Relaxed structures: WMo7N8

In WMo7N8, every Mo atom was replaced by V, Cr or Zr. Each began in the structure of WMo7N8, and the atoms and the lattice relaxed within its symmetry.

WMo7N8 (P3m1), unstable to distortion according to a learned potential, relaxed in PBEsol (VASP):
{"group": "P3m1", "cell": {"a": 5.69, "c": 5.631}, "sites": [["Mo", "1a", 0, 0, 0.9859], ["Mo", "3d", 0.021, 0.5105, 0.9924], ["Mo", "3d", 0.5101, 0.0202, 0.4923], ["N", "1b", "1/3", "2/3", 0.7226], ["N", "1c", "2/3", "1/3", 0.2215], ["N", "3d", 0.1656, 0.3312, 0.248], ["N", "3d", 0.331, 0.1655, 0.7466], ["W", "1a", 0, 0, 0.4864]]}

WCr7N8 (P3m1), held on the lattice of WMo7N8, relaxed in PBEsol (VASP) (doubtful):
{"group": "P3m1", "cell": {"a": 5.689, "c": 5.631}, "sites": [["Cr", "1a", 0, 0, 0.9694], ["Cr", "3d", 0.0437, 0.5218, 0.0027], ["Cr", "3d", 0.5219, 0.0438, 0.5069], ["N", "1b", "1/3", "2/3", 0.7636], ["N", "1c", "2/3", "1/3", 0.2678], ["N", "3d", 0.1648, 0.3295, 0.2193], ["N", "3d", 0.3322, 0.1661, 0.7318], ["W", "1a", 0, 0, 0.4711]]}
